Relaxed structures: Ta2O5

In Ta2O5, one O atom in 30 (site 3 of 3) was replaced by S or Se. All runs used one cell of 42 atoms, in which the atoms and the lattice relaxed.

Ta2O5 (Cmmm), relaxed in r2SCAN+D3(BJ)-ATM:
{"group": "Cmmm", "cell": {"a": 3.833, "b": 13.02, "c": 3.855}, "sites": [["O", "2b", 0, 0.5, 0], ["O", "4i", 0, 0.1851, 0], ["O", "4j", 0, 0.3506, 0.5], ["Ta", "4i", 0, 0.3543, 0]]}

S substituting for O (site 3 of 3) in Ta2O5 (Cmmm), 1 in 30, relaxed in HSE06:
42
Lattice="-3.8204 -7.6489 0.0298 5.7803 0.0009 6.5598 -5.6773 -0.0009 6.6491" pbc="T T T"
Ta 0.815 -0.006 1.195
O -2.727 -5.757 1.392
Ta -2.688 -3.837 1.407
S -4.134 -7.627 3.325
O -2.63 -3.843 3.313
O 1.089 -5.736 5.149
O -2.697 -5.757 5.236
Ta -2.658 -3.837 5.22
Ta 1.159 -3.822 5.188
O -2.718 -1.909 5.224
O 1.116 -1.889 5.202
Ta -2.913 -0.003 5.163
O -6.535 -5.754 5.266
Ta 0.847 -0.006 5.378
O 3.055 -3.833 5.736
O 2.825 -0.003 5.746
O -4.582 -3.829 5.797
O -0.762 -3.811 5.77
O -4.776 0 5.767
O -1.002 -0.005 5.968
O 4.736 -0.005 7.194
O 1.16 -3.828 7.42
O -2.891 -0.003 7.445
O -6.478 -3.812 7.477
O -2.661 -3.833 7.451
O 0.967 0.001 7.454
O -0.785 -5.753 7.981
Ta -4.548 -3.823 8.029
Ta -0.728 -3.82 7.999
O -4.591 -1.89 8.016
O -0.791 -1.91 8.038
O 3.032 -1.909 7.965
Ta 2.838 -0.002 8.028
Ta -4.89 -7.647 8.061
O -4.617 -5.736 8.069
O -0.666 -3.859 9.903
O -4.483 -3.783 9.933
O -1.374 -0.001 9.909
O 2.381 0 9.879
Ta -4.861 -7.647 11.81
Ta -0.698 -3.82 11.808
O -0.762 -1.91 11.769

S substituting for O (site 3 of 3) in Ta2O5 (Cmmm), 1 in 30, relaxed in PBEsol:
42
Lattice="-3.8161 -7.6613 0.0297 5.7731 0.0012 6.5502 -5.6703 -0.0012 6.6394" pbc="T T T"
Ta 0.801 -0.006 1.207
O -2.71 -5.772 1.425
Ta -2.676 -3.844 1.402
S -4.203 -7.644 3.321
O -2.613 -3.838 3.308
O 1.101 -5.746 5.134
Ta -2.919 -0.003 5.15
O -2.681 -5.772 5.193
Ta -2.646 -3.844 5.215
Ta 1.167 -3.828 5.183
O -2.707 -1.912 5.211
O 1.129 -1.888 5.162
O -6.516 -5.763 5.259
Ta 0.833 -0.006 5.356
O 3.064 -3.84 5.733
O -8.597 -7.661 5.799
O -4.564 -3.836 5.793
O -0.749 -3.815 5.763
O 2.813 -0.003 5.753
O -1.01 -0.009 5.962
O 4.722 -0.007 7.181
O -2.645 -3.841 7.435
O 1.171 -3.834 7.405
O -2.896 -0.004 7.419
O -2.862 -7.66 7.461
O -6.457 -3.816 7.465
O -0.773 -5.762 7.969
Ta -4.533 -3.829 8.015
Ta -0.717 -3.826 7.984
O -4.571 -1.889 8.036
O -0.776 -1.909 8.039
O 3.037 -1.911 7.958
Ta 2.826 -0.002 8.022
Ta -4.894 -7.659 8.052
O -4.598 -5.748 8.064
O -5.256 -7.659 9.924
O -1.505 -7.658 9.895
O -0.649 -3.871 9.888
O -4.462 -3.799 9.918
O -0.748 -1.909 11.739
Ta -4.865 -7.659 11.79
Ta -0.688 -3.826 11.794

S substituting for O (site 3 of 3) in Ta2O5 (Cmmm), 1 in 30, relaxed in r2SCAN:
42
Lattice="-3.8199 -7.6627 0.0298 5.7795 0.001 6.5696 -5.6764 -0.001 6.6589" pbc="T T T"
Ta 0.805 -0.005 1.202
O -2.725 -5.768 1.396
Ta -2.679 -3.843 1.41
S -4.157 -7.649 3.33
O -2.616 -3.849 3.318
O -2.695 -5.768 5.242
O 1.093 -5.747 5.153
Ta -2.649 -3.843 5.227
Ta 1.168 -3.829 5.195
O -2.716 -1.912 5.232
O 1.117 -1.893 5.214
Ta -2.922 -0.002 5.167
O -6.53 -5.765 5.281
Ta 0.838 -0.005 5.381
O 3.062 -3.839 5.744
O -8.599 -7.663 5.806
O -4.574 -3.837 5.805
O -0.755 -3.818 5.776
O 2.819 -0.004 5.754
O -1.008 -0.007 5.98
O 4.73 -0.006 7.201
O 1.167 -3.836 7.432
O -2.858 -7.662 7.494
O -6.47 -3.819 7.49
O -2.653 -3.84 7.463
O -2.896 -0.005 7.457
O -0.781 -5.764 7.986
Ta -4.538 -3.83 8.042
Ta -0.719 -3.827 8.012
O -4.589 -1.894 8.023
O 3.034 -1.911 7.976
Ta 2.828 -0.001 8.044
Ta -4.898 -7.661 8.077
O -4.613 -5.748 8.085
O -0.786 -1.912 8.056
O -1.465 -7.659 9.924
O -0.65 -3.874 9.918
O -4.469 -3.785 9.947
O -1.408 0 9.923
Ta -4.869 -7.661 11.824
Ta -0.689 -3.827 11.824
O -0.757 -1.912 11.781

S substituting for O (site 3 of 3) in Ta2O5 (Cmmm), 1 in 30, relaxed in r2SCAN+D3(BJ)-ATM:
42
Lattice="-3.8125 -7.6506 0.0297 5.7691 0.0005 6.5575 -5.6662 -0.0005 6.6466" pbc="T T T"
Ta 0.794 -0.005 1.204
O -2.718 -5.762 1.414
Ta -2.662 -3.836 1.408
S -4.188 -7.648 3.324
O -2.586 -3.834 3.312
O 1.094 -5.739 5.134
O -2.689 -5.762 5.211
Ta -2.632 -3.836 5.217
Ta 1.178 -3.822 5.184
O -2.712 -1.909 5.22
O 1.119 -1.888 5.19
Ta -2.926 -0.001 5.153
O -6.518 -5.755 5.266
Ta 0.826 -0.005 5.367
O 3.066 -3.835 5.736
O -8.592 -7.649 5.8
O -4.556 -3.832 5.796
O -0.744 -3.811 5.766
O 2.806 -0.002 5.752
O -1.013 -0.006 5.972
O 4.714 -0.005 7.185
O -2.638 -3.836 7.447
O 1.175 -3.832 7.416
O -2.899 -0.003 7.434
O -2.861 -7.648 7.475
O -6.449 -3.812 7.476
O -0.779 -5.755 7.976
Ta -4.517 -3.823 8.028
Ta -0.705 -3.821 7.997
O -4.577 -1.888 8.022
O -0.782 -1.908 8.048
O 3.028 -1.908 7.963
Ta 2.814 -0.001 8.033
Ta -4.899 -7.648 8.065
O -4.602 -5.739 8.079
O -1.504 -7.648 9.906
O -0.622 -3.869 9.899
O -4.433 -3.78 9.929
O -1.449 -0.001 9.905
Ta -4.87 -7.648 11.799
Ta -0.675 -3.821 11.802
O -0.753 -1.908 11.752

Se substituting for O (site 3 of 3) in Ta2O5 (Cmmm), 1 in 30, relaxed in HSE06:
42
Lattice="-3.8325 -7.6487 0.0299 5.774 0.0131 6.5721 -5.6709 -0.0131 6.6612" pbc="T T T"
Ta 0.821 -0.021 1.159
O -2.698 -5.755 1.372
Ta -2.69 -3.857 1.426
Se -4.346 -7.286 3.347
O -2.632 -3.871 3.334
O 1.064 -1.861 5.122
Ta -2.885 -0.022 5.14
O 1.074 -5.721 5.186
Ta -2.66 -3.857 5.243
Ta 1.149 -3.83 5.206
O -2.727 -1.913 5.22
O -6.569 -5.759 5.335
O -2.667 -5.755 5.297
Ta 0.854 -0.021 5.455
O -4.584 -3.829 5.825
O -0.767 -3.783 5.802
O 3.035 -3.785 5.758
O -4.77 -0.026 5.789
O 2.823 -0.031 5.781
O -1.004 -0.027 6.027
O 4.728 -0.014 7.188
O 1.151 -3.816 7.446
O -6.477 -3.796 7.498
O -2.674 -3.798 7.482
O -2.887 -0.044 7.464
O 0.966 -0.013 7.484
O -0.826 -5.746 7.967
Ta -0.734 -3.832 8.032
O 3.017 -1.9 8.022
O -4.626 -5.734 8.086
Ta -4.552 -3.843 8.065
O -4.635 -1.874 8.149
O -0.791 -1.91 8.117
Ta -1.077 -0.017 8.073
Ta 2.86 -0.009 8.104
O -1.595 -7.621 9.943
O -0.665 -3.897 9.936
O -5.262 -7.608 9.971
O -4.474 -3.826 9.965
Ta -0.705 -3.832 11.84
O -0.762 -1.91 11.756
Ta -1.048 -0.017 11.805

Se substituting for O (site 3 of 3) in Ta2O5 (Cmmm), 1 in 30, relaxed in PBEsol:
42
Lattice="-3.8324 -7.6582 0.0299 5.7692 0.0154 6.5556 -5.6663 -0.0154 6.6447" pbc="T T T"
Ta 0.813 -0.018 1.169
O -2.675 -5.773 1.388
Ta -2.681 -3.859 1.418
Se -4.404 -7.222 3.339
O -2.62 -3.884 3.325
O 1.067 -1.86 5.055
Ta -2.887 -0.02 5.123
O 1.074 -5.729 5.184
Ta -2.651 -3.859 5.234
Ta 1.154 -3.826 5.196
O -2.727 -1.921 5.187
O -2.645 -5.773 5.264
O -6.564 -5.769 5.351
Ta 0.846 -0.018 5.428
O 3.041 -3.779 5.747
O -4.57 -3.836 5.814
O -0.758 -3.772 5.788
O -4.78 -0.032 5.782
O 2.815 -0.05 5.79
O -1.008 -0.053 6.008
O 4.719 -0.037 7.174
O 1.16 -3.821 7.423
O -2.891 -0.065 7.421
O -6.463 -3.787 7.479
O -2.664 -3.794 7.46
O 0.951 -0.017 7.458
O -0.826 -5.753 7.918
Ta -4.542 -3.842 8.041
Ta -0.727 -3.833 8.008
O 3.014 -1.906 8.022
O -4.621 -5.744 8.055
O -0.776 -1.913 8.127
Ta -1.083 -0.014 8.055
Ta 2.855 -0.004 8.088
O -4.626 -1.875 8.183
O -5.326 -7.602 9.947
O -1.646 -7.609 9.918
O -4.45 -3.86 9.94
O -0.649 -3.932 9.911
O -0.748 -1.913 11.696
Ta -0.697 -3.833 11.814
Ta -1.054 -0.014 11.773

Se substituting for O (site 3 of 3) in Ta2O5 (Cmmm), 1 in 30, relaxed in r2SCAN:
42
Lattice="-3.8362 -7.662 0.0299 5.7751 0.0154 6.5778 -5.6718 -0.0154 6.667" pbc="T T T"
Ta 0.813 -0.019 1.169
O -2.689 -5.765 1.346
Ta -2.686 -3.862 1.426
O -2.625 -3.899 3.337
Se -4.352 -7.235 3.35
O 1.058 -1.864 5.104
Ta -2.896 -0.02 5.146
O 1.074 -5.732 5.206
Ta -2.656 -3.862 5.248
Ta 1.152 -3.833 5.21
O -2.729 -1.917 5.209
O -2.658 -5.765 5.328
O -6.572 -5.773 5.366
Ta 0.847 -0.019 5.45
O -4.581 -3.835 5.827
O -0.764 -3.778 5.807
O 3.039 -3.778 5.76
O -4.776 -0.034 5.796
O 2.819 -0.047 5.785
O -1.009 -0.046 6.031
O 4.724 -0.03 7.195
O -6.474 -3.794 7.504
O -2.672 -3.793 7.493
O 1.156 -3.82 7.455
O -2.891 -0.063 7.471
O 0.961 -0.019 7.489
O -0.828 -5.757 7.947
Ta -0.731 -3.837 8.039
O 3.017 -1.902 8.044
O -4.628 -5.747 8.077
Ta -4.55 -3.849 8.072
O -0.782 -1.915 8.147
Ta -1.083 -0.018 8.083
Ta 2.851 -0.005 8.109
O -4.642 -1.879 8.179
O -0.661 -3.932 9.944
O -5.294 -7.604 9.98
O -1.613 -7.615 9.952
O -4.468 -3.852 9.974
O -0.754 -1.915 11.743
Ta -0.701 -3.837 11.85
Ta -1.054 -0.018 11.812

Se substituting for O (site 3 of 3) in Ta2O5 (Cmmm), 1 in 30, relaxed in r2SCAN+D3(BJ)-ATM:
42
Lattice="-3.8316 -7.6478 0.0299 5.7646 0.017 6.5632 -5.6616 -0.017 6.6522" pbc="T T T"
Ta 0.799 -0.02 1.174
O -2.677 -5.759 1.348
Ta -2.665 -3.855 1.424
Se -4.377 -7.181 3.343
O -2.586 -3.901 3.329
O 1.049 -1.858 5.06
Ta -2.904 -0.02 5.132
O 1.065 -5.72 5.198
Ta -2.635 -3.855 5.235
Ta 1.164 -3.824 5.197
O -2.73 -1.916 5.178
O -2.646 -5.759 5.311
O -6.567 -5.762 5.366
Ta 0.832 -0.02 5.431
O 3.043 -3.762 5.749
O -4.562 -3.828 5.815
O -0.752 -3.761 5.796
O 2.803 -0.06 5.785
O -4.78 -0.038 5.787
O -1.016 -0.058 6.017
O 4.706 -0.041 7.18
O 1.164 -3.811 7.437
O -2.897 -0.077 7.442
O -6.452 -3.778 7.486
O -2.657 -3.779 7.474
O 0.946 -0.021 7.469
O -0.834 -5.745 7.917
Ta -0.714 -3.83 8.022
O 3.005 -1.899 8.046
O -4.626 -5.737 8.056
Ta -4.527 -3.841 8.055
Ta -1.095 -0.018 8.068
Ta 2.833 -0.003 8.094
O -4.64 -1.875 8.194
O -0.779 -1.91 8.151
O -1.648 -7.586 9.93
O -0.627 -3.941 9.922
O -5.334 -7.578 9.959
O -4.415 -3.862 9.951
O -0.751 -1.91 11.695
Ta -0.685 -3.83 11.823
Ta -1.066 -0.018 11.783
